Relaxed structures: CdSiN2

In CdSiN2, one Si atom in 8 was replaced by B or Sb. All runs used one cell of 32 atoms, in which the atoms and the lattice relaxed.

B substituting for Si in CdSiN2 (I-42d), 1 in 8, spin-polarized, relaxed in r2SCAN:
{"group": "I-4", "cell": {"a": 6.758, "c": 16.127}, "sites": [["B", "2a", 0, 0, 0], ["Cd", "4e", 0, 0, 0.2543], ["Cd", "4f", 0, 0.5, 0.5037], ["Cd", "8g", 0.2435, 0.2466, 0.8786], ["N", "8g", 0.0425, 0.2944, 0.1877], ["N", "8g", 0.0451, 0.8134, 0.9419], ["N", "8g", 0.0458, 0.7938, 0.4382], ["N", "8g", 0.0502, 0.2997, 0.6849], ["Si", "2b", 0, 0, 0.5], ["Si", "2c", 0, 0.5, 0.25], ["Si", "2d", 0, 0.5, 0.75], ["Si", "8g", 0.2421, 0.2461, 0.1227]]}

B substituting for Si in CdSiN2 (I-42d), 1 in 8, spin-polarized, relaxed in PBEsol:
{"group": "I-4", "cell": {"a": 6.707, "c": 16.267}, "sites": [["B", "2a", 0, 0, 0], ["Cd", "4e", 0, 0, 0.2543], ["Cd", "4f", 0, 0.5, 0.5039], ["Cd", "8g", 0.2434, 0.2474, 0.8786], ["N", "8g", 0.0406, 0.2923, 0.1876], ["N", "8g", 0.043, 0.8117, 0.9424], ["N", "8g", 0.044, 0.7923, 0.438], ["N", "8g", 0.0489, 0.2978, 0.685], ["Si", "2b", 0, 0, 0.5], ["Si", "2c", 0, 0.5, 0.25], ["Si", "2d", 0, 0.5, 0.75], ["Si", "8g", 0.2418, 0.2452, 0.1223]]}

Sb substituting for Si in CdSiN2 (I-42d), 1 in 8, relaxed in r2SCAN:
{"group": "I-4", "cell": {"a": 6.86, "c": 16.701}, "sites": [["Cd", "4e", 0, 0, 0.2435], ["Cd", "4f", 0, 0.5, 0.0035], ["Cd", "8g", 0.2383, 0.2453, 0.3702], ["N", "8g", 0.0418, 0.7715, 0.9278], ["N", "8g", 0.0433, 0.2914, 0.6918], ["N", "8g", 0.0503, 0.8004, 0.437], ["N", "8g", 0.0517, 0.3007, 0.1876], ["Sb", "2a", 0, 0, 0], ["Si", "2b", 0, 0, 0.5], ["Si", "2c", 0, 0.5, 0.25], ["Si", "2d", 0, 0.5, 0.75], ["Si", "8g", 0.2407, 0.2442, 0.6293]]}

Sb substituting for Si in CdSiN2 (I-42d), 1 in 8, relaxed in PBEsol:
{"group": "I-4", "cell": {"a": 6.809, "c": 16.847}, "sites": [["Cd", "4e", 0, 0, 0.244], ["Cd", "4f", 0, 0.5, 0.0035], ["Cd", "8g", 0.2389, 0.246, 0.3705], ["N", "8g", 0.0399, 0.7686, 0.9277], ["N", "8g", 0.0414, 0.2895, 0.6918], ["N", "8g", 0.0483, 0.7983, 0.437], ["N", "8g", 0.0495, 0.2987, 0.1875], ["Sb", "2a", 0, 0, 0], ["Si", "2b", 0, 0, 0.5], ["Si", "2c", 0, 0.5, 0.25], ["Si", "2d", 0, 0.5, 0.75], ["Si", "8g", 0.2408, 0.2441, 0.6292]]}
